In2TeS (Ama2)

In2TeS was derived from In2TeS (Fmmm; itself made from InTe by substitution) by rearranging the S and Te atoms into a pattern of space group Ama2.

The geometry is from LDA (VASP, 450 eV cutoff) under symmetry constraints. Values from the machine-learned potential PET-OMat-S follow a separate relaxation.

Computing times, on virtual CPUs of a shared server
Method | k-points | One run
LDA (VASP) | 4×3×3 | 5 min on 1 CPU
PET-OMat-S | n/a | under 1 s on 1 CPU
One run is the wall time to compute the 16-atom cell from scratch, at fixed geometry with those k-points, plus any analysis of its bands, orbitals and charges, which differs between methods.

A machine-learned potential finds that this structure, once disturbed, distorts and gains at least 13 meV per atom. The formation energy's elemental references include the S8 molecule.

Method | Formation energy (eV/atom) | Volume per atom (Å³)
LDA | −0.347 | 26.71
PET-OMat-S | −0.361 | 30.51

It has no band gap in LDA.

At 0 K, PET-OMat-S finds it unstable, with imaginary vibration at the zone centre (down to 35i cm⁻¹).

The crystal is orthorhombic (Ama2). Its primitive cell in POSCAR format:
In2TeS
1.0
6.7073 0 0
0 5.6804 5.6077
0 -5.6804 5.6077
S Te In
4 4 8
Direct
0.5 0.1839 0.1546
0 0.6546 0.6839
0.5 0.33 0.6698
0 0.1698 0.83
0.5 0.8082 0.8068
0 0.3068 0.3083
0 0.8129 0.1935
0.5 0.6935 0.3129
0.25 0.0166 0.5166
0.75 0.4895 0.9895
0.75 0.0166 0.5166
0.25 0.4895 0.9895
0.2494 0.0131 0.0009
0.7494 0.5009 0.5131
0.7506 0.0131 0.0009
0.2506 0.5009 0.5131